Relaxed structures: CsPb2Cl5

Films of CsPb2Cl5 with (100) faces were cut to different thicknesses. Each has the bulk's composition, and bare surfaces. Indices refer to the conventional cell of the ordered crystal (Immm). The in-plane lattice was held at the bulk's, and all atoms relaxed.

CsPb2Cl5 (Immm), relaxed in PBEsol:
{"group": "Immm", "cell": {"a": 4.333, "b": 7.309, "c": 15.255}, "sites": [["Cl", "2d", 0, 0.5, 0], ["Cl", "8l", 0, 0.2622, 0.3463], ["Cs", "2a", 0, 0, 0], ["Pb", "4j", 0, 0.5, 0.1817]]}

CsPb2Cl5 (Immm), relaxed in r2SCAN+rVV10:
{"group": "Immm", "cell": {"a": 4.3, "b": 7.385, "c": 15.296}, "sites": [["Cl", "2d", 0, 0.5, 0], ["Cl", "8l", 0, 0.263, 0.3479], ["Cs", "2a", 0, 0, 0], ["Pb", "4j", 0, 0.5, 0.1812]]}

CsPb2Cl5 (Immm), relaxed in HSE06:
{"group": "Immm", "cell": {"a": 4.41, "b": 7.451, "c": 15.54}, "sites": [["Cl", "2d", 0, 0.5, 0], ["Cl", "8l", 0, 0.2588, 0.345], ["Cs", "2a", 0, 0, 0], ["Pb", "4j", 0, 0.5, 0.1797]]}

The (100) surface of CsPb2Cl5 (Immm), 4.3 Å film, relaxed in r2SCAN:
16
Lattice="15.4464 0 0 0 7.4326 0 0 0 15.1667" pbc="T T F"
Cl 2.853 1.895 6.079
Cl 12.593 1.895 6.079
Cl 2.853 5.538 6.079
Cl 12.593 5.538 6.079
Cs 0 0 6.242
Pb 4.91 0 7.096
Cl 7.723 0 7.1
Pb 10.536 0 7.096
Cl 0 3.716 8.067
Pb 2.813 3.716 8.071
Pb 12.633 3.716 8.071
Cs 7.723 3.716 8.924
Cl 4.87 1.822 9.087
Cl 10.576 1.822 9.087
Cl 4.87 5.611 9.087
Cl 10.576 5.611 9.087

The (100) surface of CsPb2Cl5 (Immm), 4.3 Å film, relaxed in PBEsol:
16
Lattice="15.2559 0 0 0 7.3088 0 0 0 15.1667" pbc="T T F"
Cl 2.814 1.851 6.071
Cl 12.442 1.851 6.071
Cl 2.814 5.458 6.071
Cl 12.442 5.458 6.071
Cs 0 0 6.306
Cl 7.628 0 6.953
Pb 4.832 0 7.087
Pb 10.424 0 7.087
Pb 2.796 3.654 8.08
Pb 12.46 3.654 8.08
Cl 0 3.654 8.214
Cs 7.628 3.654 8.861
Cl 4.814 1.803 9.095
Cl 10.442 1.803 9.095
Cl 4.814 5.505 9.095
Cl 10.442 5.505 9.095

The (100) surface of CsPb2Cl5 (Immm), 4.3 Å film, relaxed in r2SCAN+rVV10:
16
Lattice="15.2976 0 0 0 7.3857 0 0 0 15.1667" pbc="T T F"
Cl 2.833 1.888 6.068
Cl 12.465 1.888 6.068
Cl 2.833 5.497 6.068
Cl 12.465 5.497 6.068
Cs 0 0 6.321
Pb 4.85 0 7.09
Pb 10.447 0 7.09
Cl 7.649 0 7.168
Cl 0 3.693 7.999
Pb 2.798 3.693 8.077
Pb 12.499 3.693 8.077
Cs 7.649 3.693 8.846
Cl 4.816 1.804 9.099
Cl 10.482 1.804 9.099
Cl 4.816 5.581 9.099
Cl 10.482 5.581 9.099

The (100) surface of CsPb2Cl5 (Immm), 4.3 Å film, relaxed in HSE06:
16
Lattice="15.5388 0 0 0 7.4498 0 0 0 15.1667" pbc="T T F"
Cs 0 0 6.023
Cl 2.858 1.891 6.078
Cl 12.68 1.891 6.078
Cl 2.858 5.559 6.078
Cl 12.68 5.559 6.078
Cl 7.769 0 6.966
Pb 4.956 0 7.119
Pb 10.583 0 7.119
Pb 2.814 3.725 8.047
Pb 12.725 3.725 8.047
Cl 0 3.725 8.201
Cl 4.911 1.834 9.089
Cl 10.628 1.834 9.089
Cs 7.769 3.725 9.144
Cl 4.911 5.615 9.089
Cl 10.628 5.615 9.089

The (100) surface of CsPb2Cl5 (Immm), 6.5 Å film, relaxed in r2SCAN:
24
Lattice="15.4464 0 0 0 7.4326 0 0 0 17.3334" pbc="T T F"
Cl 7.723 0 5.638
Cs 7.723 3.716 6.457
Pb 4.768 0 6.569
Pb 10.679 0 6.569
Cl 2.693 1.766 6.561
Cl 12.754 1.766 6.561
Cl 2.693 5.667 6.561
Cl 12.754 5.667 6.561
Cs 0 0 8.667
Cl 5.627 1.81 8.667
Cl 9.819 1.81 8.667
Cl 0 3.716 8.667
Pb 2.817 3.716 8.667
Pb 12.629 3.716 8.667
Cl 5.627 5.623 8.667
Cl 9.819 5.623 8.667
Pb 4.768 0 10.764
Pb 10.679 0 10.764
Cl 2.693 1.766 10.773
Cl 12.754 1.766 10.773
Cl 2.693 5.667 10.773
Cl 12.754 5.667 10.773
Cs 7.723 3.716 10.877
Cl 7.723 0 11.696

The (100) surface of CsPb2Cl5 (Immm), 6.5 Å film, relaxed in PBEsol:
24
Lattice="15.2559 0 0 0 7.3088 0 0 0 17.3334" pbc="T T F"
Cl 7.628 0 5.645
Cs 7.628 3.654 6.487
Pb 4.73 0 6.59
Pb 10.526 0 6.59
Cl 2.669 1.747 6.555
Cl 12.587 1.747 6.555
Cl 2.669 5.561 6.555
Cl 12.587 5.561 6.555
Cs 0 0 8.667
Cl 5.565 1.809 8.667
Cl 9.69 1.809 8.667
Cl 0 3.654 8.667
Pb 2.803 3.654 8.667
Pb 12.452 3.654 8.667
Cl 5.565 5.5 8.667
Cl 9.69 5.5 8.667
Pb 4.73 0 10.744
Pb 10.526 0 10.744
Cl 2.669 1.747 10.778
Cl 12.587 1.747 10.778
Cs 7.628 3.654 10.847
Cl 2.669 5.561 10.778
Cl 12.587 5.561 10.778
Cl 7.628 0 11.689

The (100) surface of CsPb2Cl5 (Immm), 6.5 Å film, relaxed in r2SCAN+rVV10:
24
Lattice="15.2976 0 0 0 7.3857 0 0 0 17.3334" pbc="T T F"
Cl 7.649 0 5.681
Cs 7.649 3.693 6.482
Pb 4.703 0 6.575
Pb 10.594 0 6.575
Cl 2.629 1.755 6.569
Cl 12.669 1.755 6.569
Cl 2.629 5.631 6.569
Cl 12.669 5.631 6.569
Cs 0 0 8.667
Cl 5.572 1.805 8.667
Cl 9.726 1.805 8.667
Cl 0 3.693 8.667
Pb 2.804 3.693 8.667
Pb 12.494 3.693 8.667
Cl 5.572 5.581 8.667
Cl 9.726 5.581 8.667
Pb 4.703 0 10.758
Pb 10.594 0 10.758
Cl 2.629 1.755 10.765
Cl 12.669 1.755 10.765
Cl 2.629 5.631 10.765
Cl 12.669 5.631 10.765
Cs 7.649 3.693 10.851
Cl 7.649 0 11.652

The (100) surface of CsPb2Cl5 (Immm), 6.5 Å film, relaxed in HSE06:
24
Lattice="15.5388 0 0 0 7.4498 0 0 0 17.3334" pbc="T T F"
Cl 7.769 0 5.558
Cs 7.769 3.725 6.428
Cl 2.756 1.773 6.549
Cl 12.783 1.773 6.549
Cl 2.756 5.677 6.549
Cl 12.783 5.677 6.549
Pb 4.821 0 6.565
Pb 10.718 0 6.565
Cs 0 0 8.667
Cl 5.668 1.808 8.667
Cl 9.87 1.808 8.667
Cl 0 3.725 8.667
Pb 2.821 3.725 8.667
Pb 12.718 3.725 8.667
Cl 5.668 5.642 8.667
Cl 9.87 5.642 8.667
Pb 4.821 0 10.769
Pb 10.718 0 10.769
Cl 2.756 1.773 10.784
Cl 12.783 1.773 10.784
Cl 2.756 5.677 10.784
Cl 12.783 5.677 10.784
Cs 7.769 3.725 10.906
Cl 7.769 0 11.776

The (100) surface of CsPb2Cl5 (Immm), 8.7 Å film, relaxed in r2SCAN:
32
Lattice="15.4464 0 0 0 7.4326 0 0 0 19.5001" pbc="T T F"
Cl 7.723 0 5.855
Cl 2.744 1.798 6.382
Cl 12.702 1.798 6.382
Cl 2.744 5.634 6.382
Cl 12.702 5.634 6.382
Pb 4.923 0 6.788
Pb 10.524 0 6.788
Cs 7.723 3.716 6.805
Cs 0 0 7.755
Cl 0 3.716 8.157
Pb 2.807 3.716 8.358
Pb 12.64 3.716 8.358
Cl 5.481 1.898 8.747
Cl 9.966 1.898 8.747
Cl 5.481 5.535 8.747
Cl 9.966 5.535 8.747
Cl 2.242 1.818 10.753
Cl 13.204 1.818 10.753
Cl 2.242 5.614 10.753
Cl 13.204 5.614 10.753
Pb 4.916 0 11.142
Pb 10.53 0 11.142
Cl 7.723 0 11.343
Cs 7.723 3.716 11.745
Cs 0 0 12.695
Pb 2.801 3.716 12.712
Pb 12.646 3.716 12.712
Cl 4.979 1.918 13.118
Cl 10.467 1.918 13.118
Cl 4.979 5.515 13.118
Cl 10.467 5.515 13.118
Cl 0 3.716 13.645

The (100) surface of CsPb2Cl5 (Immm), 8.7 Å film, relaxed in PBEsol:
32
Lattice="15.2559 0 0 0 7.3088 0 0 0 19.5001" pbc="T T F"
Cl 7.628 0 5.885
Cl 2.746 1.795 6.325
Cl 12.51 1.795 6.325
Cl 2.746 5.514 6.325
Cl 12.51 5.514 6.325
Pb 4.861 0 6.786
Pb 10.395 0 6.786
Cs 7.628 3.654 6.961
Cs 0 0 7.386
Cl 0 3.654 8.119
Pb 2.795 3.654 8.366
Pb 12.461 3.654 8.366
Cl 5.363 1.871 8.772
Cl 9.893 1.871 8.772
Cl 5.363 5.438 8.772
Cl 9.893 5.438 8.772
Cl 2.265 1.784 10.728
Cl 12.991 1.784 10.728
Cl 2.265 5.525 10.728
Cl 12.991 5.525 10.728
Pb 4.833 0 11.134
Pb 10.422 0 11.134
Cl 7.628 0 11.381
Cs 7.628 3.654 12.114
Cs 0 0 12.539
Pb 2.767 3.654 12.714
Pb 12.489 3.654 12.714
Cl 4.882 1.859 13.175
Cl 10.374 1.859 13.175
Cl 4.882 5.45 13.175
Cl 10.374 5.45 13.175
Cl 0 3.654 13.615

The (100) surface of CsPb2Cl5 (Immm), 8.7 Å film, relaxed in r2SCAN+rVV10:
32
Lattice="15.2976 0 0 0 7.3857 0 0 0 19.5001" pbc="T T F"
Cl 7.649 0 5.866
Cl 2.683 1.777 6.436
Cl 12.614 1.777 6.436
Cl 2.683 5.609 6.436
Cl 12.614 5.609 6.436
Pb 4.858 0 6.809
Pb 10.44 0 6.809
Cs 7.649 3.693 6.766
Cs 0 0 7.978
Cl 0 3.693 8.227
Pb 2.795 3.693 8.403
Pb 12.503 3.693 8.403
Cl 5.46 1.905 8.76
Cl 9.838 1.905 8.76
Cl 5.46 5.481 8.76
Cl 9.838 5.481 8.76
Cl 2.189 1.788 10.74
Cl 13.108 1.788 10.74
Cl 2.189 5.597 10.74
Cl 13.108 5.597 10.74
Pb 4.854 0 11.097
Pb 10.444 0 11.097
Cl 7.649 0 11.273
Cs 7.649 3.693 11.522
Cs 0 0 12.734
Pb 2.791 3.693 12.691
Pb 12.507 3.693 12.691
Cl 4.966 1.916 13.064
Cl 10.332 1.916 13.064
Cl 4.966 5.47 13.064
Cl 10.332 5.47 13.064
Cl 0 3.693 13.634

The (100) surface of CsPb2Cl5 (Immm), 10.8 Å film, relaxed in r2SCAN:
40
Lattice="15.4464 0 0 0 7.4326 0 0 0 21.6668" pbc="T T F"
Cl 7.723 0 5.742
Cl 2.623 1.775 6.53
Cl 12.823 1.775 6.53
Cs 7.723 3.716 6.505
Cl 2.623 5.658 6.53
Cl 12.823 5.658 6.53
Pb 4.763 0 6.596
Pb 10.683 0 6.596
Cs 0 0 8.328
Cl 0 3.716 8.508
Cl 5.49 1.876 8.596
Cl 9.957 1.876 8.596
Pb 2.787 3.716 8.576
Pb 12.659 3.716 8.576
Cl 5.49 5.556 8.596
Cl 9.957 5.556 8.596
Pb 4.899 0 10.833
Cl 7.723 0 10.833
Pb 10.547 0 10.833
Cl 2.46 1.759 10.833
Cl 12.987 1.759 10.833
Cs 7.723 3.716 10.833
Cl 2.46 5.674 10.833
Cl 12.987 5.674 10.833
Cl 5.49 1.876 13.071
Cl 9.957 1.876 13.071
Pb 2.787 3.716 13.091
Pb 12.659 3.716 13.091
Cl 5.49 5.556 13.071
Cl 9.957 5.556 13.071
Cl 0 3.716 13.158
Cs 0 0 13.339
Pb 4.763 0 15.071
Pb 10.683 0 15.071
Cl 2.623 1.775 15.137
Cl 12.823 1.775 15.137
Cl 2.623 5.658 15.137
Cl 12.823 5.658 15.137
Cs 7.723 3.716 15.162
Cl 7.723 0 15.925

The (100) surface of CsPb2Cl5 (Immm), 10.8 Å film, relaxed in PBEsol:
40
Lattice="15.2559 0 0 0 7.3088 0 0 0 21.6668" pbc="T T F"
Cl 7.628 0 5.764
Cl 2.603 1.754 6.532
Cl 12.653 1.754 6.532
Cl 2.603 5.555 6.532
Cl 12.653 5.555 6.532
Pb 4.723 0 6.63
Pb 10.533 0 6.63
Cs 7.628 3.654 6.573
Cs 0 0 8.239
Cl 0 3.654 8.486
Cl 5.421 1.867 8.625
Cl 9.835 1.867 8.625
Pb 2.774 3.654 8.597
Pb 12.482 3.654 8.597
Cl 5.421 5.442 8.625
Cl 9.835 5.442 8.625
Pb 4.822 0 10.833
Cl 7.628 0 10.833
Pb 10.434 0 10.833
Cl 2.431 1.733 10.833
Cl 12.825 1.733 10.833
Cs 7.628 3.654 10.833
Cl 2.431 5.576 10.833
Cl 12.825 5.576 10.833
Cl 5.421 1.867 13.042
Cl 9.835 1.867 13.042
Cl 5.421 5.442 13.042
Cl 9.835 5.442 13.042
Pb 2.774 3.654 13.07
Pb 12.482 3.654 13.07
Cl 0 3.654 13.181
Cs 0 0 13.428
Pb 4.723 0 15.036
Pb 10.533 0 15.036
Cl 2.603 1.754 15.134
Cl 12.653 1.754 15.134
Cs 7.628 3.654 15.094
Cl 2.603 5.555 15.134
Cl 12.653 5.555 15.134
Cl 7.628 0 15.903

The (100) surface of CsPb2Cl5 (Immm), 10.8 Å film, relaxed in r2SCAN+rVV10:
40
Lattice="15.2976 0 0 0 7.3857 0 0 0 21.6668" pbc="T T F"
Cl 7.649 0 5.811
Pb 4.7 0 6.628
Pb 10.598 0 6.628
Cl 2.564 1.762 6.576
Cl 12.733 1.762 6.576
Cs 7.649 3.693 6.553
Cl 2.564 5.623 6.576
Cl 12.733 5.623 6.576
Cs 0 0 8.429
Cl 5.446 1.873 8.622
Cl 9.851 1.873 8.622
Cl 0 3.693 8.573
Pb 2.772 3.693 8.614
Pb 12.526 3.693 8.614
Cl 5.446 5.512 8.622
Cl 9.851 5.512 8.622
Pb 4.84 0 10.833
Cl 7.649 0 10.833
Pb 10.457 0 10.833
Cl 2.394 1.73 10.833
Cl 12.903 1.73 10.833
Cs 7.649 3.693 10.833
Cl 2.394 5.655 10.833
Cl 12.903 5.655 10.833
Cl 5.446 1.873 13.044
Cl 9.851 1.873 13.044
Cl 5.446 5.512 13.044
Cl 9.851 5.512 13.044
Cl 0 3.693 13.093
Pb 2.772 3.693 13.053
Pb 12.526 3.693 13.053
Cs 0 0 13.238
Pb 4.7 0 15.039
Pb 10.598 0 15.039
Cl 2.564 1.762 15.09
Cl 12.733 1.762 15.09
Cs 7.649 3.693 15.114
Cl 2.564 5.623 15.09
Cl 12.733 5.623 15.09
Cl 7.649 0 15.856

The (100) surface of CsPb2Cl5 (Immm), 10.8 Å film, relaxed in HSE06:
40
Lattice="15.5388 0 0 0 7.4498 0 0 0 21.6668" pbc="T T F"
Cl 7.769 0 5.64
Cl 2.686 1.784 6.481
Cl 12.853 1.784 6.481
Cs 7.769 3.725 6.47
Cl 2.686 5.666 6.481
Cl 12.853 5.666 6.481
Pb 4.82 0 6.567
Pb 10.719 0 6.567
Cs 0 0 8.131
Cl 0 3.725 8.445
Pb 2.796 3.725 8.545
Pb 12.743 3.725 8.545
Cl 5.522 1.87 8.571
Cl 10.017 1.87 8.571
Cl 5.522 5.58 8.571
Cl 10.017 5.58 8.571
Pb 4.947 0 10.833
Cl 7.769 0 10.833
Pb 10.592 0 10.833
Cl 2.535 1.79 10.833
Cl 13.004 1.79 10.833
Cs 7.769 3.725 10.833
Cl 2.535 5.659 10.833
Cl 13.004 5.659 10.833
Cl 5.522 1.87 13.096
Cl 10.017 1.87 13.096
Pb 2.796 3.725 13.122
Pb 12.743 3.725 13.122
Cl 5.522 5.58 13.096
Cl 10.017 5.58 13.096
Cl 0 3.725 13.221
Cs 0 0 13.536
Pb 4.82 0 15.1
Pb 10.719 0 15.1
Cl 2.686 1.784 15.186
Cl 12.853 1.784 15.186
Cs 7.769 3.725 15.196
Cl 2.686 5.666 15.186
Cl 12.853 5.666 15.186
Cl 7.769 0 16.026
